LiHg2TlSe2O2 (C2)

This crystal was built from LiHg2TlS4 (I-42m) by replacing 50% of the S by Se in an ordered pattern, then replacing S by O.

How was it computed?
The DFT code relaxed the cell in r2SCAN, with the DFT code's soft PAW datasets, plane waves to 500 eV, Gaussian smearing of 0.1 eV. A copy was also relaxed with PBEsol, the machine-learned potential MACE-MPA-0 and the hybrid HSE06.

Computing times, on virtual CPUs of a shared AMD EPYC server
Method | k-points | One run
r2SCAN | 8×8×8 | 2.2 min on 2 CPUs
PBEsol | 8×8×8 | 2.6 min on 1 CPU
r2SCAN (second run) | 8×8×8 | 2.8 min on 1 CPU
HSE06 | 8×8×8 | 3.4 min on 12 CPUs
MACE-MPA-0 | n/a | under 1 s on 1 CPU
One run is the wall time to compute the 8-atom cell from scratch, at fixed geometry with those k-points, plus any analysis of its bands, orbitals and charges, which differs between methods.

The density of states is a broadened average over interpolated bands, and can be 20% or more from the value at the Fermi level itself.

Where are the atoms?
Monoclinic, C2 (No. 5), with a = 12.026 Å, b = 5.599 Å, c = 5.423 Å, β = 114.5°
Li 2a (0, 0.883, 0)
Se 4c (0.1162, 0.232, 0.332)
O 4c (0.3870, 0.256, 0.137)
Hg 4c (0.2559, 0.543, 0.198)
Tl 2b (0, 0.556, 1/2)

What does the calculation predict?
Property | r2SCAN | PBEsol | MACE-MPA-0 | HSE06
Formation energy (eV/atom) | −0.593 | −0.533 | −0.606 | −0.531
Volume per atom (Å³) | 20.77 | 20.44 | 21.74 | 20.83
Bulk modulus (GPa) | n/a | n/a | 49 | n/a
Density of states at E_F (states/eV per atom) | 0.07 | 0.07 | n/a | n/a
Highest phonon at Γ (cm⁻¹) | 491 | 499 | 435 | n/a

It has no band gap in r2SCAN, and the states at the Fermi level are mainly Se p.

What is known of its stability?
At 0 K, r2SCAN finds no imaginary vibration at the zone centre.